Relaxed structures: MoFe2B4

A uniaxial stress strained MoFe2B4 along [010]. Positive strain is tensile. The atoms and the rest of the lattice relaxed, so that the only stress is the imposed one.

MoFe2B4 (Immm), -0.5% uniaxial strain along [010], spin-polarized, relaxed in PBEsol (GPAW):
{"group": "Immm", "cell": {"a": 2.97, "b": 3.053, "c": 12.539}, "sites": [["B", "4i", 0, 0, 0.3475], ["B", "4j", 0, 0.5, 0.0737], ["Fe", "4i", 0, 0, 0.184], ["Mo", "2b", 0, 0.5, 0.5]]}

MoFe2B4 (Immm), -1% uniaxial strain along [010], spin-polarized, relaxed in PBEsol (GPAW):
{"group": "Immm", "cell": {"a": 2.976, "b": 3.038, "c": 12.557}, "sites": [["B", "4i", 0, 0, 0.3476], ["B", "4j", 0, 0.5, 0.0736], ["Fe", "4i", 0, 0, 0.1841], ["Mo", "2b", 0, 0.5, 0.5]]}

MoFe2B4 (Immm), -1.5% uniaxial strain along [010], spin-polarized, relaxed in PBEsol (GPAW):
{"group": "Immm", "cell": {"a": 2.983, "b": 3.022, "c": 12.575}, "sites": [["B", "4i", 0, 0, 0.3477], ["B", "4j", 0, 0.5, 0.0735], ["Fe", "4i", 0, 0, 0.1842], ["Mo", "2b", 0, 0.5, 0.5]]}

MoFe2B4 (Immm), -1.5% uniaxial strain along [010], other dimensions held, spin-polarized, relaxed in PBEsol (GPAW):
{"group": "Immm", "cell": {"a": 2.964, "b": 3.022, "c": 12.521}, "sites": [["B", "4i", 0, 0, 0.3476], ["B", "4j", 0, 0.5, 0.0736], ["Fe", "4i", 0, 0, 0.1842], ["Mo", "2b", 0, 0.5, 0.5]]}
